Relaxed structures: B4N3P

In B4N3P, every P atom was replaced by As or Sb. Each began in the structure of B4N3P, and the atoms and the lattice relaxed within its symmetry.

B4N3Sb (C2/m), unstable to distortion according to a learned potential, relaxed in rVV10:
{"group": "C2/m", "cell": {"a": 37.589, "b": 2.579, "c": 4.332, "beta": 95.79}, "sites": [["B", "4i", 0.0446, 0, 0.1998], ["B", "4i", 0.0447, 0.5, 0.6998], ["B", "4i", 0.1938, 0, 0.337], ["B", "4i", 0.2391, 0.5, 0.0715], ["N", "4i", 0.0444, 0.5, 0.3645], ["N", "4i", 0.0449, 0, 0.8649], ["N", "4i", 0.2092, 0.5, 0.2561], ["Sb", "4i", 0.1416, 0, 0.5697]]}

B4N3As (C2/m), held on the lattice of B4N3P, relaxed in rVV10:
{"group": "C2/m", "cell": {"a": 30.689, "b": 2.647, "c": 4.405, "beta": 94.26}, "sites": [["As", "4i", 0.1578, 0, 0.0835], ["B", "4i", 0.0518, 0.5, 0.6602], ["B", "4i", 0.0521, 0, 0.1603], ["B", "4i", 0.1976, 0.5, 0.3145], ["B", "4i", 0.2032, 0, 0.7679], ["N", "4i", 0.0515, 0, 0.8249], ["N", "4i", 0.0523, 0.5, 0.3256], ["N", "4i", 0.2101, 0.5, 0.6287]]}
